Relaxed structures: CaAg2ZnF8

Films of CaAg2ZnF8 with (010) faces were cut to different thicknesses. Each has the bulk's composition, and bare surfaces. Indices refer to the conventional cell of the ordered crystal (C2/m). The in-plane lattice was held at the bulk's, and all atoms relaxed.

CaAg2ZnF8 (C2/m), relaxed in r2SCAN+D3(BJ):
{"group": "C2/m", "cell": {"a": 7.172, "b": 6.863, "c": 6.933, "beta": 94.89}, "sites": [["Ag", "4i", 0.0095, 0.5, 0.2632], ["Ca", "2a", 0, 0, 0], ["F", "4i", 0.1914, 0.5, 0.9736], ["F", "4i", 0.226, 0.5, 0.4836], ["F", "8j", 0.0006, 0.1895, 0.2729], ["Zn", "2c", 0, 0, 0.5]]}

The (010) surface of CaAg2ZnF8 (C2/m), 3.4 Å film, relaxed in r2SCAN:
12
Lattice="6.9442 0.0332 0 -0.6729 7.1771 0 0 0 15.6102" pbc="T T F"
F 1.639 3.52 6.58
F 4.632 3.691 6.58
Ag 1.753 0.062 7.805
F -0.085 1.259 7.805
F 3.466 1.284 7.805
Ca -0.336 3.589 7.805
Zn 3.136 3.605 7.805
F 2.805 5.926 7.805
F 6.356 5.951 7.805
Ag 4.519 7.148 7.805
F 1.639 3.52 9.03
F 4.632 3.691 9.03

The (010) surface of CaAg2ZnF8 (C2/m), 3.4 Å film, relaxed in PBEsol:
12
Lattice="6.9407 0 0 -0.707 7.1854 0 0 0 15.6102" pbc="T T F"
F 1.61 3.527 6.583
F 4.624 3.658 6.583
Ag 1.75 0.044 7.805
F -0.079 1.252 7.805
F 3.458 1.252 7.805
Ca -0.353 3.593 7.805
Zn 3.117 3.593 7.805
F 2.776 5.934 7.805
F 6.313 5.933 7.805
Ag 4.484 7.142 7.805
F 1.61 3.527 9.027
F 4.624 3.658 9.027

The (010) surface of CaAg2ZnF8 (C2/m), 3.4 Å film, relaxed in r2SCAN+D3(BJ):
12
Lattice="6.9324 0.0458 0 -0.6586 7.1419 0 0 0 15.6102" pbc="T T F"
F 1.642 3.503 6.579
F 4.632 3.684 6.579
Ag 1.751 0.066 7.805
F -0.085 1.254 7.805
F 3.461 1.292 7.805
Ca -0.329 3.571 7.805
Zn 3.137 3.594 7.805
F 2.813 5.896 7.805
F 6.359 5.934 7.805
Ag 4.523 7.121 7.805
F 1.642 3.503 9.031
F 4.632 3.684 9.031

The (010) surface of CaAg2ZnF8 (C2/m), 6.9 Å film, relaxed in r2SCAN:
24
Lattice="6.9442 0.0332 0 -0.6729 7.1771 0 0 0 19.0469" pbc="T T F"
F 1.586 3.536 6.447
F 4.686 3.675 6.447
F 3.377 1.36 7.648
Ca -0.336 3.589 7.585
Zn 3.136 3.605 7.607
F 2.894 5.85 7.648
Ag 1.776 0.049 7.792
F 6.804 1.287 7.758
F -0.533 5.924 7.758
Ag 4.495 7.161 7.792
F 1.609 3.54 8.949
F 4.662 3.67 8.949
F 4.999 0.082 10.098
F 1.273 7.129 10.098
F -0.196 2.335 11.289
Ag 1.44 3.638 11.255
Ag 4.831 3.572 11.255
F 6.468 4.875 11.289
Zn 3.472 0.017 11.44
F 3.231 2.262 11.399
F 3.041 4.948 11.399
Ca 0 0 11.462
F 5.022 0.086 12.6
F 1.249 7.124 12.6

The (010) surface of CaAg2ZnF8 (C2/m), 6.9 Å film, relaxed in PBEsol:
24
Lattice="6.9407 0 0 -0.707 7.1854 0 0 0 19.0469" pbc="T T F"
F 1.56 3.541 6.455
F 4.674 3.644 6.455
F 3.37 1.327 7.639
Ca -0.353 3.593 7.587
Zn 3.117 3.593 7.61
F 2.864 5.859 7.639
F 6.801 1.254 7.747
F -0.568 5.931 7.747
Ag 1.772 0.035 7.793
Ag 4.462 7.151 7.793
F 1.585 3.537 8.95
F 4.649 3.648 8.95
F 5.002 0.055 10.096
F 1.231 7.13 10.096
F -0.214 2.338 11.3
Ag 1.419 3.627 11.254
Ag 4.815 3.558 11.254
F 6.448 4.847 11.3
Zn 3.47 0 11.437
F 3.217 2.266 11.408
F 3.017 4.919 11.408
Ca 0 0 11.46
F 5.027 0.052 12.591
F 1.206 7.134 12.591

The (010) surface of CaAg2ZnF8 (C2/m), 6.9 Å film, relaxed in r2SCAN+D3(BJ):
24
Lattice="6.9324 0.0458 0 -0.6586 7.1419 0 0 0 19.0469" pbc="T T F"
F 1.588 3.52 6.443
F 4.686 3.668 6.443
Ca -0.329 3.571 7.587
Zn 3.137 3.594 7.605
F 3.376 1.365 7.655
F 2.898 5.823 7.655
Ag 1.774 0.054 7.801
F 6.795 1.294 7.772
F -0.522 5.893 7.772
Ag 4.5 7.134 7.801
F 1.612 3.524 8.945
F 4.662 3.663 8.945
F 4.991 0.092 10.102
F 1.283 7.095 10.102
Ag 1.445 3.625 11.246
Ag 4.829 3.563 11.246
F -0.192 2.322 11.275
F 6.466 4.865 11.275
Zn 3.466 0.023 11.442
F 3.228 2.252 11.392
F 3.046 4.936 11.392
Ca 0 0 11.46
F 5.015 0.097 12.604
F 1.259 7.091 12.604

The (010) surface of CaAg2ZnF8 (C2/m), 10.3 Å film, relaxed in r2SCAN+D3(BJ):
36
Lattice="6.9324 0.0458 0 -0.6586 7.1419 0 0 0 22.4836" pbc="T T F"
F 1.55 3.463 6.625
F 4.724 3.725 6.625
F 3.388 1.428 7.63
F 2.886 5.76 7.63
Ag 1.776 0.059 7.676
F 6.804 1.323 7.696
Ca -0.329 3.571 7.735
Zn 3.137 3.594 7.671
F -0.53 5.865 7.696
Ag 4.498 7.129 7.676
F 1.605 3.62 9.184
F 4.669 3.568 9.184
F 5.041 0.083 9.981
F 1.233 7.105 9.981
Ca 0 0 11.242
Zn 3.466 0.023 11.242
F 3.395 2.047 11.242
F 0.053 2.262 11.242
Ag 4.77 3.508 11.242
Ag 1.504 3.679 11.242
F 6.221 4.926 11.242
F 2.878 5.141 11.242
F 5.041 0.083 12.503
F 1.233 7.105 12.503
F 1.605 3.62 13.299
F 4.669 3.568 13.299
Ca -0.329 3.571 14.749
Ag 1.776 0.059 14.807
F 6.804 1.323 14.788
Zn 3.137 3.594 14.813
F -0.53 5.865 14.788
Ag 4.498 7.129 14.807
F 3.388 1.428 14.853
F 2.886 5.76 14.853
F 1.55 3.463 15.859
F 4.724 3.725 15.859
